Computed properties of Rb2LiAlCl6 (Fm-3m)

The starting structure is a calculated one from the Alexandria database (agm002157214).

Structure relaxed by HSE06 in the program VASP. Also run on that structure: G0W0@r2SCAN (VASP). Relaxed separately: r2SCAN (VASP) and the machine-learned potential MACE-MPA-0.

Computing times, on virtual CPUs of a shared Intel Xeon server
Method | k-points | One run
HSE06 (VASP) | 3×3×3 | not given
r2SCAN (VASP) | 4×4×4 | not given
rSCAN (Quantum ESPRESSO) | 4×4×4 | 4.1 min on 4 CPUs
mTASK (VASP) | 4×4×4 | not given
CAM-B3LYP (VASP) | 2×2×2 | not given
G0W0@r2SCAN (VASP) | 2×2×2 | not given
evGW0@r2SCAN (VASP) | 2×2×2 | not given
G0W0+BSE (VASP) | 4×4×4 | not given
MACE-MPA-0 | n/a | under 1 s on 1 CPU
One run is the wall time to compute the 10-atom cell from scratch, at fixed geometry with those k-points, plus any analysis of its bands, orbitals and charges, which differs between methods. Semilocal runs correct the energies, forces and stresses of HSE06 (VASP) for a coarse k-mesh, and a single run's time leaves them out. The time of a method with +BSE in its name includes its semilocal bands and screening, but not the run whose gap it borrows.

The G0W0@r2SCAN gap is rough, as its basis and k-mesh aren't fully converged.

The crystal is cubic (Fm-3m). Its primitive cell in extended XYZ format, in Å:
10
Lattice="0 4.9635 4.9635 4.9635 0 4.9635 4.9635 4.9635 0" pbc="T T T"
Li 0 0 0
Al 4.964 4.964 4.964
Cl 2.627 4.964 4.964
Cl 7.3 4.964 4.964
Cl 4.964 2.627 4.964
Cl 4.964 7.3 4.964
Cl 4.964 4.964 2.627
Cl 4.964 4.964 7.3
Rb 2.482 2.482 2.482
Rb 7.445 7.445 7.445

Li has 6 Cl at 2.63 Å; Al has 6 Cl at 2.34 Å.

At 0 K, PBEsol in the program VASP finds no imaginary vibration at the zone centre.

Band gap (eV): HSE06 gives 5.48, G0W0@r2SCAN gives 7.13, r2SCAN gives 4.89
Formation energy (eV/atom): HSE06 gives −1.893, r2SCAN gives −2.064, MACE-MPA-0 gives −1.899
Volume per atom (Å³): HSE06 gives 24.46, r2SCAN gives 23.90, MACE-MPA-0 gives 24.96
Bulk modulus (GPa): MACE-MPA-0 gives 25
Harmonic-mean electron mass (m_e): r2SCAN gives 0.567
Shear modulus (GPa): MACE-MPA-0 gives 12

In HSE06 the gap is direct; the valence edge is mainly Cl p. The self-consistent evGW0@r2SCAN in the program VASP gives a band gap of 7.35 eV. mTASK in the program VASP disagrees on the harmonic-mean electron mass, giving 0.785 m_e. Excitons were added by the Bethe-Salpeter equation (G0W0+BSE, in VASP), on PBEsol bands moved rigidly to the gap of G0W0@r2SCAN. In tests, such excitons' binding energies lay up to 35% above those of published calculations. The ions are held still. In a polar crystal their screening weakens the real binding, at times severalfold if it is well under 1 eV. The equation's k-mesh and limited bands can put its refractive index 5% off, or 10% near the absorption edge. Too narrow a borrowed gap puts the excitons too low by as much, and an index too high. In G0W0+BSE, the lowest direct exciton's binding energy is 0.92 eV and the mean refractive index at 589 nm is 1.73. The binding energy counts from the smallest direct gap, and that exciton is dark or weak.